Relaxed structures: In4GaTe5

The amount of Br in In4GaTe5 was varied, by putting it in place of one Te atom (site 2 of 3) in cells of 30 and 10 atoms. In each cell the atoms and the lattice relaxed.

Br substituting for Te (site 2 of 3) in In4GaTe5 (R-3m), 6.67% Br, relaxed in PBE (Quantum ESPRESSO):
{"group": "C2/m", "cell": {"a": 7.631, "b": 13.273, "c": 18.092, "beta": 98.03}, "sites": [["Br", "2d", 0, 0.5, 0.5], ["Ga", "2a", 0, 0, 0], ["Ga", "4g", 0, 0.3359, 0], ["In", "4i", 0.1047, 0.5, 0.8113], ["In", "4i", 0.1919, 0, 0.6053], ["In", "8j", 0.1019, 0.167, 0.8076], ["In", "8j", 0.2081, 0.3275, 0.6055], ["Te", "4h", 0, 0.166, 0.5], ["Te", "4i", 0.1057, 0, 0.2955], ["Te", "4i", 0.1994, 0.5, 0.0952], ["Te", "8j", 0.0949, 0.3369, 0.2954], ["Te", "8j", 0.198, 0.1671, 0.0942]]}

Br substituting for Te (site 2 of 3) in In4GaTe5 (R-3m), 20% Br, relaxed in PBE (Quantum ESPRESSO):
10
Lattice="-4.3459 0 0 2.1729 -3.7636 0 2.1729 1.2546 19.1389" pbc="T T T"
Ga 0 0 0
Te 0 -2.509 1.64
In -2.173 -1.255 3.544
Te 0 0 5.22
In 0 -2.509 7.47
Br 2.173 -1.255 9.569
In 0 0 11.669
Te 0 -2.509 13.919
In 2.173 -1.255 15.595
Te 0 0 17.499
